Relaxed structures: Al2PAs

One point defect at a time was put into Al2PAs: As-on-Al antisite (next to 6 As); As-on-P antisite; As vacancy. The perfect cell has 32 atoms. Its lattice was held, and the atoms relaxed.

Al2PAs (R-3m), relaxed in LDA (CP2K):
{"group": "R-3m", "cell": {"a": 3.591, "c": 35.845}, "sites": [["Al", "3a", 0, 0, 0], ["Al", "3b", 0, 0, 0.5], ["Al", "6c", 0, 0, 0.2546], ["As", "6c", 0, 0, 0.1237], ["P", "6c", 0, 0, 0.3737]]}

A neutral As-on-Al antisite (next to 6 As) in Al2PAs (R-3m), 32-atom cell, relaxed in r2SCAN (our DFT code):
{"group": "R-3m", "cell": {"a": 7.252, "c": 36.07}, "sites": [["Al", "3a", 0, 0, 0], ["Al", "6c", 0, 0, 0.2568], ["Al", "9d", 0, 0.5, 0.5], ["Al", "9e", 0, 0.5, 0], ["Al", "18h", 0.0001, 0.5001, 0.2538], ["As", "3b", 0, 0, 0.5], ["As", "6c", 0, 0, 0.1232], ["As", "18h", 0.007, 0.5035, 0.8764], ["P", "6c", 0, 0, 0.374], ["P", "18h", 0.0019, 0.501, 0.6263]]}

A neutral As-on-Al antisite (next to 6 As) in Al2PAs (R-3m), 32-atom cell, relaxed in PBEsol (our DFT code):
{"group": "R-3m", "cell": {"a": 7.22, "c": 36.126}, "sites": [["Al", "3b", 0, 0, 0.5], ["Al", "6c", 0, 0, 0.2429], ["Al", "9d", 0, 0.5, 0.5], ["Al", "9e", 0, 0.5, 0], ["Al", "18h", 0.0005, 0.5003, 0.7543], ["As", "3a", 0, 0, 0], ["As", "6c", 0, 0, 0.3768], ["As", "18h", 0.0067, 0.5034, 0.3766], ["P", "6c", 0, 0, 0.1262], ["P", "18h", 0.0022, 0.5011, 0.1265]]}

A neutral As-on-Al antisite (next to 6 As) in Al2PAs (R-3m), 32-atom cell, relaxed in LDA (CP2K):
{"group": "R-3m", "cell": {"a": 7.183, "c": 35.845}, "sites": [["Al", "3b", 0, 0, 0.5], ["Al", "6c", 0, 0, 0.2429], ["Al", "9d", 0, 0.5, 0.5], ["Al", "9e", 0, 0.5, 0], ["Al", "18h", 0.0004, 0.5002, 0.7542], ["As", "3a", 0, 0, 0], ["As", "6c", 0, 0, 0.3766], ["As", "18h", 0.0073, 0.5036, 0.3766], ["P", "6c", 0, 0, 0.1261], ["P", "18h", 0.0021, 0.5011, 0.1264]]}

A neutral As-on-P antisite in Al2PAs (R-3m), 32-atom cell, relaxed in r2SCAN (our DFT code):
{"group": "R3m", "cell": {"a": 7.252, "c": 36.07}, "sites": [["Al", "3a", 0, 0, 0.2545], ["Al", "3a", 0, 0, 0.5003], ["Al", "3a", 0, 0, 0.7457], ["Al", "3a", 0, 0, 0], ["Al", "9b", 0.0026, 0.5013, 0.7463], ["Al", "9b", 0.0058, 0.5029, 0.0007], ["Al", "9b", 0.168, 0.336, 0.833], ["Al", "9b", 0.1706, 0.3413, 0.5866], ["As", "3a", 0, 0, 0.1236], ["As", "3a", 0, 0, 0.6259], ["As", "3a", 0, 0, 0.8755], ["As", "9b", 0.0017, 0.5008, 0.8761], ["As", "9b", 0.1667, 0.3334, 0.4573], ["P", "3a", 0, 0, 0.3743], ["P", "9b", 0.0002, 0.5001, 0.6263], ["P", "9b", 0.167, 0.3341, 0.7073]]}

A neutral As-on-P antisite in Al2PAs (R-3m), 32-atom cell, relaxed in PBEsol (our DFT code):
{"group": "R3m", "cell": {"a": 7.22, "c": 36.126}, "sites": [["Al", "3a", 0, 0, 0.2449], ["Al", "3a", 0, 0, 0.4999], ["Al", "3a", 0, 0, 0.7546], ["Al", "3a", 0, 0, 0.9996], ["Al", "9b", 0.0033, 0.5017, 0.0004], ["Al", "9b", 0.0093, 0.5047, 0.2465], ["Al", "9b", 0.1677, 0.3354, 0.0876], ["Al", "9b", 0.1696, 0.3391, 0.8326], ["As", "3a", 0, 0, 0.3767], ["As", "3a", 0, 0, 0.6247], ["As", "3a", 0, 0, 0.8741], ["As", "9b", 0.1669, 0.3337, 0.7096], ["As", "9b", 0.1676, 0.3352, 0.9569], ["P", "3a", 0, 0, 0.1258], ["P", "9b", 0.0004, 0.5002, 0.1262], ["P", "9b", 0.1669, 0.3338, 0.2068]]}

A neutral As-on-P antisite in Al2PAs (R-3m), 32-atom cell, relaxed in LDA (CP2K):
{"group": "R3m", "cell": {"a": 7.183, "c": 35.845}, "sites": [["Al", "3a", 0, 0, 0.2448], ["Al", "3a", 0, 0, 0.4997], ["Al", "3a", 0, 0, 0.7543], ["Al", "3a", 0, 0, 0.9994], ["Al", "9b", 0.0037, 0.5018, 0.0004], ["Al", "9b", 0.0097, 0.5049, 0.2466], ["Al", "9b", 0.1674, 0.3348, 0.0876], ["Al", "9b", 0.1693, 0.3385, 0.8327], ["As", "3a", 0, 0, 0.3768], ["As", "3a", 0, 0, 0.6249], ["As", "3a", 0, 0, 0.8744], ["As", "9b", 0.1671, 0.3343, 0.7094], ["As", "9b", 0.1678, 0.3356, 0.957], ["P", "3a", 0, 0, 0.1259], ["P", "9b", 0.1668, 0.3336, 0.4594], ["P", "9b", 0.1671, 0.3342, 0.2069]]}

A neutral As vacancy in Al2PAs (R-3m), 32-atom cell, relaxed in r2SCAN (our DFT code):
31
Lattice="-3.6261 6.2806 0 -3.6261 -6.2806 0 0 4.1871 12.0234" pbc="T T T"
Al -3.635 0.005 0.03
Al -0.007 0 0.01
Al -5.44 3.139 0.031
Al -1.824 3.135 0.03
P -3.632 -4.185 1.465
P -5.444 -1.05 1.465
P -1.823 -1.047 1.465
P -3.633 2.093 1.454
Al -3.633 -2.094 2.89
Al -5.433 1.051 2.861
Al -1.831 1.055 2.861
Al -3.635 4.173 2.861
As -3.633 6.28 4.352
As -3.633 -0.029 4.532
As -5.471 3.153 4.531
As -1.795 3.155 4.532
Al -5.321 5.303 5.903
Al -1.943 5.306 5.904
Al -3.635 8.231 5.903
Al -3.633 2.093 6.014
As -1.821 1.037 7.555
As -5.454 1.053 7.555
As -3.625 4.19 7.555
Al -3.634 0.12 9.232
Al -5.341 3.081 9.233
Al -1.923 3.078 9.232
Al -3.633 6.28 9.15
P -5.473 5.217 10.505
P -1.792 5.218 10.504
P -3.634 8.405 10.505
P -3.633 2.093 10.631

A neutral As vacancy in Al2PAs (R-3m), 32-atom cell, relaxed in PBEsol (our DFT code):
31
Lattice="-3.6098 6.2524 0 -3.6098 -6.2524 0 0 4.1682 12.042" pbc="T T T"
Al -1.811 -3.127 0.013
Al -3.617 0.001 0.012
Al -0.007 -0.001 0.013
Al -1.812 3.125 0.012
P -3.616 2.084 1.447
P -3.616 -4.166 1.461
P -5.42 -1.044 1.461
P -1.814 -1.044 1.461
Al -5.412 1.047 2.839
Al -1.821 1.047 2.839
Al -3.617 4.157 2.84
Al -3.617 -2.085 2.858
As -3.616 6.252 4.369
As -3.616 -0.032 4.528
As -5.449 3.142 4.528
As -1.785 3.141 4.528
Al -3.617 2.084 6.031
Al -5.316 5.271 5.953
Al -1.917 5.271 5.954
Al -3.617 8.214 5.954
As -5.424 1.041 7.577
As -1.811 1.04 7.577
As -3.616 4.17 7.577
Al -3.617 0.093 9.243
Al -5.341 3.079 9.243
Al -1.892 3.079 9.243
Al -3.617 6.252 9.197
P -5.446 5.195 10.535
P -1.788 5.196 10.536
P -3.617 8.364 10.536
P -3.616 2.084 10.638

A neutral As vacancy in Al2PAs (R-3m), 32-atom cell, relaxed in LDA (CP2K):
31
Lattice="-3.5914 6.2205 0 -3.5914 -6.2205 0 0 4.147 11.9485" pbc="T T T"
Al -1.802 -3.111 0.016
Al -3.599 0.001 0.016
Al -0.007 -0.001 0.009
Al -1.803 3.109 0.017
P -3.598 2.073 1.445
P -3.598 -4.146 1.452
P -5.393 -1.038 1.451
P -1.804 -1.038 1.451
Al -3.598 -2.074 2.84
Al -5.388 1.039 2.822
Al -1.808 1.04 2.822
Al -3.599 4.14 2.822
As -3.598 6.22 4.347
As -3.597 -0.032 4.496
As -5.422 3.125 4.496
As -1.775 3.127 4.497
Al -5.292 5.241 5.904
Al -1.903 5.243 5.903
Al -3.599 8.176 5.903
Al -3.598 2.073 5.977
As -5.395 1.036 7.512
As -1.802 1.036 7.512
As -3.598 4.148 7.512
Al -3.598 6.22 9.119
Al -3.598 0.095 9.171
Al -5.312 3.062 9.171
Al -1.885 3.062 9.171
P -5.418 5.17 10.448
P -1.779 5.17 10.448
P -3.599 8.321 10.448
P -3.599 2.073 10.554
